Relaxed structures: NaPb

Films of NaPb with (110) faces were cut to different thicknesses. Each has the bulk's composition, and bare surfaces. Indices refer to the conventional cell of the ordered crystal (P4/mmm). On the cubic axes of the simpler crystal in which Na and Pb aren't told apart, (110) is of the type {100}. The in-plane lattice was held at the bulk's, and all atoms relaxed.

The (110) surface of NaPb (P4/mmm), 4.8 Å film, relaxed in PBEsol (GPAW):
4
Lattice="4.8344 0 0 0 4.7648 0 0 0 15.3824" pbc="T T F"
Na 2.417 0 6.265
Pb 0 2.382 6.716
Pb 0 0 8.666
Na 2.417 2.382 9.118

The (110) surface of NaPb (P4/mmm), 7.1 Å film, relaxed in PBEsol (GPAW):
6
Lattice="4.8344 0 0 0 4.7648 0 0 0 17.7648" pbc="T T F"
Na 2.417 0 6.195
Pb 0 2.382 6.731
Pb 0 0 8.882
Na 2.417 2.382 8.882
Pb 0 2.382 11.034
Na 2.417 0 11.57

The (110) surface of NaPb (P4/mmm), 9.5 Å film, relaxed in PBEsol (GPAW):
8
Lattice="4.8344 0 0 0 4.7648 0 0 0 20.1471" pbc="T T F"
Na 2.417 0 6.103
Pb 0 2.382 6.583
Pb 0 0 8.645
Na 2.417 2.382 8.88
Na 2.417 0 11.267
Pb 0 2.382 11.502
Pb 0 0 13.564
Na 2.417 2.382 14.044

The (110) surface of NaPb (P4/mmm), 11.9 Å film, relaxed in PBEsol (GPAW):
10
Lattice="4.8344 0 0 0 4.7648 0 0 0 22.5295" pbc="T T F"
Na 2.417 0 6.286
Pb 0 2.382 6.781
Pb 0 0 8.835
Na 2.417 2.382 8.916
Na 2.417 0 11.265
Pb 0 2.382 11.265
Na 2.417 2.382 13.614
Pb 0 0 13.695
Pb 0 2.382 15.749
Na 2.417 0 16.243
